Computed properties of Nb4ZnPbC2 (P-6m2)

This crystal was built from Ti4ZnPbC2 (P-6m2; itself made from Ti2AlC by substitution) by replacing Ti by Nb.

We optimised the atoms and lattice with plane-wave PBE in GPAW, keeping the symmetry. For comparison we relaxed it with the machine-learned potential MACE-MPA-0.

Computing times, on virtual CPUs of a shared server
Method | k-points | One run
PBE (GPAW) | 14×14×3 | 2.2 min on 4 CPUs
MACE-MPA-0 | n/a | under 1 s on 1 CPU
One run is the wall time to compute the 8-atom cell from scratch, at fixed geometry with those k-points, plus any analysis of its bands, orbitals and charges, which differs between methods.

The density of states is a broadened average over interpolated bands, and can be 20% or more from the value at the Fermi level itself. The formation energy's elemental references include diamond-cubic C.

The crystal is hexagonal (P-6m2). Its primitive cell in POSCAR format:
Nb4ZnPbC2
1.0
1.6072 0 2.7838
1.6072 0 -2.7838
0 13.9744 0
C Nb Zn Pb
2 4 1 1
Direct
0.6667 0.3333 0.7397
0.6667 0.3333 0.2603
0 0 0.8241
0.3333 0.6667 0.3419
0.3333 0.6667 0.6581
0 0 0.1759
0 0 0.5
0.3333 0.6667 0

Formation energy (eV/atom): PBE gives −0.373, MACE-MPA-0 gives −0.341
Volume per atom (Å³): PBE gives 15.63, MACE-MPA-0 gives 15.76
Bulk modulus (GPa): MACE-MPA-0 gives 138
Density of states at E_F (states/eV per atom): PBE gives 0.50

It has no band gap in PBE, and the states at the Fermi level are mainly Nb d.

At 0 K, MACE-MPA-0 finds no imaginary vibration in a supercell of 32 atoms.